Relaxed structures: BaB2HfO6

In BaB2HfO6, every Ba atom was replaced by Ca or Sr. Each began in the structure of BaB2HfO6, and the atoms and the lattice relaxed within its symmetry.

BaB2HfO6 (R-3c), relaxed in PBEsol:
{"group": "R-3c", "cell": {"a": 5.135, "c": 33.821}, "sites": [["B", "12c", 0, 0, 0.1312], ["Ba", "6a", 0, 0, 0.25], ["Hf", "6b", 0, 0, 0], ["O", "36f", 0.0328, 0.4529, 0.797]]}

CaB2HfO6 (R-3c), relaxed in PBEsol:
{"group": "R-3c", "cell": {"a": 4.896, "c": 32.547}, "sites": [["B", "12c", 0, 0, 0.1292], ["Ca", "6a", 0, 0, 0.25], ["Hf", "6b", 0, 0, 0], ["O", "36f", 0.0316, 0.2961, 0.1287]]}

SrB2HfO6 (R-3c), relaxed in PBEsol:
{"group": "R-3c", "cell": {"a": 5.008, "c": 33.338}, "sites": [["B", "12c", 0, 0, 0.1305], ["Hf", "6b", 0, 0, 0], ["O", "36f", 0.0354, 0.4224, 0.7964], ["Sr", "6a", 0, 0, 0.25]]}

SrB2HfO6 (R-3c), held on the lattice of BaB2HfO6, relaxed in r2SCAN:
{"group": "R-3c", "cell": {"a": 5.155, "c": 33.948}, "sites": [["B", "12c", 0, 0, 0.1314], ["Hf", "6b", 0, 0, 0], ["O", "36f", 0.0378, 0.4379, 0.7973], ["Sr", "6a", 0, 0, 0.25]]}

SrB2HfO6 (R-3c), held on the lattice of BaB2HfO6, relaxed in PBEsol:
{"group": "R-3c", "cell": {"a": 5.135, "c": 33.821}, "sites": [["B", "12c", 0, 0, 0.1313], ["Hf", "6b", 0, 0, 0], ["O", "36f", 0.037, 0.4339, 0.7972], ["Sr", "6a", 0, 0, 0.25]]}
